Relaxed structures: TaSe2

Hydrostatic pressure was applied to TaSe2. The atoms and the lattice relaxed at each pressure.

TaSe2 (R3m), relaxed in r2SCAN+D3(BJ) (our DFT code):
{"group": "R3m", "cell": {"a": 3.466, "c": 37.875}, "sites": [["Se", "3a", 0, 0, 0.2899], ["Se", "3a", 0, 0, 0.4567], ["Se", "3a", 0, 0, 0.5438], ["Se", "3a", 0, 0, 0.7098], ["Ta", "3a", 0, 0, 0.8337], ["Ta", "3a", 0, 0, 0.9998]]}

TaSe2 (R3m), relaxed in rVV10 (VASP):
{"group": "R3m", "cell": {"a": 3.524, "c": 38.253}, "sites": [["Se", "3a", 0, 0, 0.2893], ["Se", "3a", 0, 0, 0.4562], ["Se", "3a", 0, 0, 0.5444], ["Se", "3a", 0, 0, 0.7103], ["Ta", "3a", 0, 0, 0.8337], ["Ta", "3a", 0, 0, 0.9998]]}

TaSe2 (R3m), relaxed in LDA (our DFT code):
{"group": "R3m", "cell": {"a": 3.397, "c": 36.649}, "sites": [["Se", "3a", 0, 0, 0.2878], ["Se", "3a", 0, 0, 0.4553], ["Se", "3a", 0, 0, 0.5456], ["Se", "3a", 0, 0, 0.7115], ["Ta", "3a", 0, 0, 0.8339], ["Ta", "3a", 0, 0, 0.9996]]}

TaSe2 (R3m), relaxed in r2SCAN+D3(BJ)-ATM (our DFT code):
{"group": "R3m", "cell": {"a": 3.472, "c": 38.17}, "sites": [["Se", "3a", 0, 0, 0.2903], ["Se", "3a", 0, 0, 0.457], ["Se", "3a", 0, 0, 0.5434], ["Se", "3a", 0, 0, 0.7095], ["Ta", "3a", 0, 0, 0.8336], ["Ta", "3a", 0, 0, 0.9999]]}

TaSe2 (R3m), relaxed in HSE06+D3(BJ) (our DFT code):
{"group": "R3m", "cell": {"a": 3.403, "c": 36.196}, "sites": [["Se", "3a", 0, 0, 0.2879], ["Se", "3a", 0, 0, 0.454], ["Se", "3a", 0, 0, 0.5453], ["Se", "3a", 0, 0, 0.7126], ["Ta", "3a", 0, 0, 0.0003], ["Ta", "3a", 0, 0, 0.1661]]}

TaSe2 (R3m), at 1.5 GPa, relaxed in r2SCAN+D3(BJ) (our DFT code):
{"group": "R3m", "cell": {"a": 3.447, "c": 37.054}, "sites": [["Se", "3a", 0, 0, 0.2892], ["Se", "3a", 0, 0, 0.4552], ["Se", "3a", 0, 0, 0.5442], ["Se", "3a", 0, 0, 0.7111], ["Ta", "3a", 0, 0, 0.0002], ["Ta", "3a", 0, 0, 0.1663]]}

TaSe2 (R3m), at 1.5 GPa, relaxed in rVV10 (VASP):
{"group": "R3m", "cell": {"a": 3.502, "c": 37.517}, "sites": [["Se", "3a", 0, 0, 0.2883], ["Se", "3a", 0, 0, 0.4553], ["Se", "3a", 0, 0, 0.5453], ["Se", "3a", 0, 0, 0.7113], ["Ta", "3a", 0, 0, 0.8338], ["Ta", "3a", 0, 0, 0.9998]]}

TaSe2 (R3m), at 1.5 GPa, relaxed in LDA (our DFT code):
{"group": "R3m", "cell": {"a": 3.379, "c": 36.013}, "sites": [["Se", "3a", 0, 0, 0.2868], ["Se", "3a", 0, 0, 0.4545], ["Se", "3a", 0, 0, 0.5465], ["Se", "3a", 0, 0, 0.7124], ["Ta", "3a", 0, 0, 0.834], ["Ta", "3a", 0, 0, 0.9996]]}

TaSe2 (R3m), at 1.5 GPa, relaxed in r2SCAN+D3(BJ)-ATM (our DFT code):
{"group": "R3m", "cell": {"a": 3.452, "c": 37.261}, "sites": [["Se", "3a", 0, 0, 0.2895], ["Se", "3a", 0, 0, 0.4554], ["Se", "3a", 0, 0, 0.544], ["Se", "3a", 0, 0, 0.7109], ["Ta", "3a", 0, 0, 0.0002], ["Ta", "3a", 0, 0, 0.1663]]}

TaSe2 (R3m), at 1.5 GPa, relaxed in HSE06+D3(BJ) (our DFT code):
{"group": "R3m", "cell": {"a": 3.385, "c": 35.714}, "sites": [["Se", "3a", 0, 0, 0.2866], ["Se", "3a", 0, 0, 0.4541], ["Se", "3a", 0, 0, 0.5467], ["Se", "3a", 0, 0, 0.7127], ["Ta", "3a", 0, 0, 0.834], ["Ta", "3a", 0, 0, 0.9996]]}

TaSe2 (R3m), at 3 GPa, relaxed in r2SCAN+D3(BJ) (our DFT code):
{"group": "R3m", "cell": {"a": 3.429, "c": 36.49}, "sites": [["Se", "3a", 0, 0, 0.288], ["Se", "3a", 0, 0, 0.4551], ["Se", "3a", 0, 0, 0.5456], ["Se", "3a", 0, 0, 0.7115], ["Ta", "3a", 0, 0, 0.8338], ["Ta", "3a", 0, 0, 0.9997]]}

TaSe2 (R3m), at 3 GPa, relaxed in rVV10 (VASP):
{"group": "R3m", "cell": {"a": 3.481, "c": 37.003}, "sites": [["Se", "3a", 0, 0, 0.288], ["Se", "3a", 0, 0, 0.454], ["Se", "3a", 0, 0, 0.5453], ["Se", "3a", 0, 0, 0.7124], ["Ta", "3a", 0, 0, 0.0003], ["Ta", "3a", 0, 0, 0.1662]]}

TaSe2 (R3m), at 3 GPa, relaxed in LDA (our DFT code):
{"group": "R3m", "cell": {"a": 3.361, "c": 35.578}, "sites": [["Se", "3a", 0, 0, 0.2862], ["Se", "3a", 0, 0, 0.4539], ["Se", "3a", 0, 0, 0.5471], ["Se", "3a", 0, 0, 0.713], ["Ta", "3a", 0, 0, 0.8341], ["Ta", "3a", 0, 0, 0.9995]]}

TaSe2 (R3m), at 3 GPa, relaxed in r2SCAN+D3(BJ)-ATM (our DFT code):
{"group": "R3m", "cell": {"a": 3.434, "c": 36.647}, "sites": [["Se", "3a", 0, 0, 0.2887], ["Se", "3a", 0, 0, 0.4546], ["Se", "3a", 0, 0, 0.5447], ["Se", "3a", 0, 0, 0.7118], ["Ta", "3a", 0, 0, 0.0003], ["Ta", "3a", 0, 0, 0.1662]]}

TaSe2 (R3m), at 3 GPa, relaxed in HSE06+D3(BJ) (our DFT code):
{"group": "R3m", "cell": {"a": 3.367, "c": 35.351}, "sites": [["Se", "3a", 0, 0, 0.286], ["Se", "3a", 0, 0, 0.4537], ["Se", "3a", 0, 0, 0.5472], ["Se", "3a", 0, 0, 0.7133], ["Ta", "3a", 0, 0, 0.834], ["Ta", "3a", 0, 0, 0.9996]]}

TaSe2 (R3m), at 4.5 GPa, relaxed in r2SCAN+D3(BJ) (our DFT code):
{"group": "R3m", "cell": {"a": 3.412, "c": 36.052}, "sites": [["Se", "3a", 0, 0, 0.2874], ["Se", "3a", 0, 0, 0.4546], ["Se", "3a", 0, 0, 0.5462], ["Se", "3a", 0, 0, 0.7121], ["Ta", "3a", 0, 0, 0.8339], ["Ta", "3a", 0, 0, 0.9997]]}

TaSe2 (R3m), at 4.5 GPa, relaxed in rVV10 (VASP):
{"group": "R3m", "cell": {"a": 3.461, "c": 36.605}, "sites": [["Se", "3a", 0, 0, 0.287], ["Se", "3a", 0, 0, 0.4542], ["Se", "3a", 0, 0, 0.5465], ["Se", "3a", 0, 0, 0.7125], ["Ta", "3a", 0, 0, 0.8339], ["Ta", "3a", 0, 0, 0.9997]]}

TaSe2 (R3m), at 4.5 GPa, relaxed in LDA (our DFT code):
{"group": "R3m", "cell": {"a": 3.346, "c": 35.239}, "sites": [["Se", "3a", 0, 0, 0.2865], ["Se", "3a", 0, 0, 0.4524], ["Se", "3a", 0, 0, 0.5465], ["Se", "3a", 0, 0, 0.7144], ["Ta", "3a", 0, 0, 0.0005], ["Ta", "3a", 0, 0, 0.1659]]}

TaSe2 (R3m), at 4.5 GPa, relaxed in r2SCAN+D3(BJ)-ATM (our DFT code):
{"group": "R3m", "cell": {"a": 3.417, "c": 36.189}, "sites": [["Se", "3a", 0, 0, 0.2876], ["Se", "3a", 0, 0, 0.4548], ["Se", "3a", 0, 0, 0.546], ["Se", "3a", 0, 0, 0.7119], ["Ta", "3a", 0, 0, 0.8339], ["Ta", "3a", 0, 0, 0.9997]]}

TaSe2 (R3m), at 4.5 GPa, relaxed in HSE06+D3(BJ) (our DFT code):
{"group": "R3m", "cell": {"a": 3.349, "c": 35.059}, "sites": [["Se", "3a", 0, 0, 0.2855], ["Se", "3a", 0, 0, 0.4532], ["Se", "3a", 0, 0, 0.5477], ["Se", "3a", 0, 0, 0.7137], ["Ta", "3a", 0, 0, 0.8341], ["Ta", "3a", 0, 0, 0.9995]]}
